Relaxed structures: RbPbSbCl6

One point defect at a time was put into RbPbSbCl6: Pb-on-Cl antisite; O interstitial; H interstitial. The perfect cell has 27 atoms. Its lattice was held, and the atoms relaxed.

RbPbSbCl6 (P312), relaxed in PBEsol (VASP):
{"group": "P312", "cell": {"a": 7.2, "c": 7.001}, "sites": [["Cl", "6l", 0.3806, 0.0232, 0.2771], ["Pb", "1d", "1/3", "2/3", 0.5], ["Rb", "1a", 0, 0, 0], ["Sb", "1f", "2/3", "1/3", 0.5]]}

A neutral Pb-on-Cl antisite in RbPbSbCl6 (P312), 27-atom cell, spin-polarized, relaxed in r2SCAN (VASP):
27
Lattice="7.2684 0 6.9868 -3.6342 6.2947 6.9868 -3.6342 -6.2947 6.9868" pbc="T T T"
Cl 1.604 0.075 3.009
Cl -2.512 0.723 5.115
Cl 3.696 -0.431 6.056
Rb 0.525 -0.116 6.986
Cl -1.578 -2.457 7.794
Pb 0.152 -4.676 8.588
Cl 2.481 -3.12 8.624
Cl -4.421 -0.207 8.672
Cl 5.722 1.939 8.883
Cl -1.752 2.135 8.967
Cl -4.823 3.73 9.301
Cl 2.34 0.48 9.695
Pb -3.265 -2.434 10.012
Sb -3.643 1.668 10.463
Sb 3.803 2.388 10.64
Pb 3.691 -2.206 10.87
Pb -0.175 4.326 10.899
Sb -0.639 -4.015 11.411
Cl -2.162 -0.275 11.572
Cl -5.494 -2.232 11.954
Cl 1.045 -2.295 12.207
Cl -2.569 3.204 12.299
Cl 1.932 2.846 12.466
Rb 0.14 0.478 13.945
Rb 3.26 5.774 13.864
Cl -1.794 -0.657 16.462
Cl 0.803 1.648 18.719

A neutral Pb-on-Cl antisite in RbPbSbCl6 (P312), 27-atom cell, spin-polarized, relaxed in PBEsol (VASP):
27
Lattice="7.2003 0 7.0011 -3.6001 6.2356 7.0011 -3.6001 -6.2356 7.0011" pbc="T T T"
Cl 1.562 0.177 2.944
Cl -1.926 3.895 5.032
Cl -2.667 0.605 5.228
Cl 3.603 -0.263 5.987
Rb 0.439 0.004 7.012
Cl -1.51 -2.35 7.958
Pb 0.195 -4.651 8.491
Cl 2.58 -3.247 8.574
Cl -4.385 -0.114 8.791
Cl 5.726 1.834 9.07
Cl -1.539 2.093 9.115
Cl -4.708 3.768 9.259
Cl 2.396 0.304 9.622
Pb -3.198 -2.38 10.138
Sb -3.621 1.729 10.533
Sb 3.746 2.294 10.679
Pb 3.666 -2.144 10.776
Pb -0.28 4.311 10.88
Sb -0.619 -4.031 11.294
Cl -2.362 -0.262 11.84
Cl 1.126 -2.332 12.155
Cl 1.762 2.831 12.395
Cl -2.581 3.312 12.391
Rb 3.146 5.768 13.77
Rb 0.213 0.347 13.914
Cl -1.848 -0.723 16.357
Cl 1.084 1.696 18.834

A neutral O interstitial in RbPbSbCl6 (P312), 27-atom cell, relaxed in r2SCAN (VASP):
28
Lattice="7.2684 0 6.9868 -3.6342 6.2947 6.9868 -3.6342 -6.2947 6.9868" pbc="T T T"
Cl 1.346 -1.816 4.447
Cl -2.049 3.792 5.339
Cl -2.016 -3.454 5.449
Rb -0.188 -0.012 6.719
Cl -1.907 2.06 8.772
Cl -0.78 -2.12 9.184
Cl 2.248 0.408 9.337
O -4.749 3.525 9.525
Cl 5.677 1.35 9.554
Pb 0.041 4.25 9.993
Sb 0.164 -4.184 10.376
Pb -3.525 -2.185 10.639
Pb 3.771 -2.004 10.605
Sb -3.622 2.158 10.612
Sb 3.558 2.078 10.716
Cl 1.083 6.157 11.673
Cl 1.066 2.631 12.015
Cl -2.102 -4.043 12.078
Cl 1.639 -2.743 12.212
Cl -2.546 -0.325 12.243
Cl 3.929 0.017 12.555
Rb 0.385 -0.039 13.773
Cl 2.159 3.32 14.87
Cl -4.547 0.496 15.654
Cl -1.353 2.195 15.939
Cl -0.621 -2.39 15.997
Cl 2.241 0.335 16.563
Rb 0.036 0.142 20.674

A neutral O interstitial in RbPbSbCl6 (P312), 27-atom cell, relaxed in PBEsol (VASP):
28
Lattice="7.2003 0 7.0011 -3.6001 6.2356 7.0011 -3.6001 -6.2356 7.0011" pbc="T T T"
Cl 1.194 -1.99 4.781
Cl 4.496 -0.001 5.055
Cl -2.146 -3.754 5.233
Cl -2.081 3.705 5.242
Rb -0.052 0.137 6.917
Cl -1.725 2.288 8.817
Cl -0.859 -2.164 9.153
Cl 2.35 0.315 9.238
Cl 5.68 1.772 9.229
O -4.713 3.532 9.458
Pb -0.016 4.232 10.338
Pb 3.736 -2.084 10.428
Sb 0.134 -4.14 10.538
Pb -3.475 -2.108 10.567
Sb -3.627 2.119 10.575
Sb 3.611 2.066 10.662
Cl 1.558 -2.536 12.142
Cl -2.008 -3.871 12.172
Cl -2.673 -0.18 12.243
Cl 1.305 2.547 12.241
Cl 4.313 -0.009 12.253
Rb 0.136 -0.075 13.861
Cl 2.101 3.232 14.811
Cl -4.582 0.319 15.931
Cl -0.892 -2.265 16.124
Cl -1.328 2.019 16.053
Cl 2.442 0.23 16.248
Rb 0.065 -0.062 20.849

A neutral H interstitial in RbPbSbCl6 (P312), 27-atom cell, spin-polarized, relaxed in r2SCAN (VASP):
28
Lattice="7.2684 0 6.9868 -3.6342 6.2947 6.9868 -3.6342 -6.2947 6.9868" pbc="T T T"
Cl 1.997 0.058 3.052
Cl 4.937 0.398 5.407
Cl -2.052 3.491 5.582
Cl 2.142 -2.083 6.421
Rb -0.276 0.439 6.802
Cl -4.054 -0.149 7.943
Cl 2.545 0.744 8.787
H -4.048 0.877 8.787
Cl -1.416 -2.782 8.967
Pb 3.45 -2.05 9.396
Cl -1.376 2.429 9.524
Sb -3.801 2.626 10.483
Sb 3.735 1.984 10.648
Sb -0.088 -4.204 10.682
Pb -3.741 -2.005 10.766
Cl 1.362 -2.024 11.309
Pb 0.164 4.322 11.3
Cl 4.738 -0.59 11.396
Cl -3.363 0.465 12.207
Cl 1.505 2.008 12.275
Cl -2.115 -3.167 12.596
Rb -0.382 -0.381 13.673
Rb -6.574 0.361 13.907
Cl 2.687 4.005 15.461
Cl -2.113 1.569 15.879
Cl 2.235 -4.137 16.161
Cl -0.655 -2.112 16.664
Cl 0.923 2.007 17.851

A neutral H interstitial in RbPbSbCl6 (P312), 27-atom cell, spin-polarized, relaxed in PBEsol (VASP):
28
Lattice="7.2003 0 7.0011 -3.6001 6.2356 7.0011 -3.6001 -6.2356 7.0011" pbc="T T T"
Cl 2.152 -0.055 2.89
Cl -2 3.345 5.542
Cl 2.187 -1.995 6.498
Rb -0.311 0.463 6.881
Cl -4.106 -0.157 8.13
Cl 2.464 0.698 8.802
Cl -1.436 -2.744 8.908
H -4.056 0.908 8.975
Pb 3.363 -2.01 9.355
Cl -1.328 2.397 9.63
Sb -0.038 -4.17 10.647
Sb -3.784 2.59 10.58
Pb -3.664 -2.079 10.66
Sb 3.678 1.964 10.678
Cl 1.316 -2.008 11.337
Pb 0.201 4.249 11.315
Cl 4.609 -0.447 11.452
Cl -3.358 0.441 12.163
Cl 1.287 -5.763 12.345
Cl 1.569 1.92 12.325
Cl -2.024 -3.271 12.506
Rb -0.43 -0.453 13.71
Rb -6.532 0.306 13.927
Cl 2.611 4.004 15.565
Cl -1.925 1.677 15.858
Cl 2.227 -4.063 16.118
Cl -0.786 -2.024 16.696
Cl 0.916 2.12 18.055
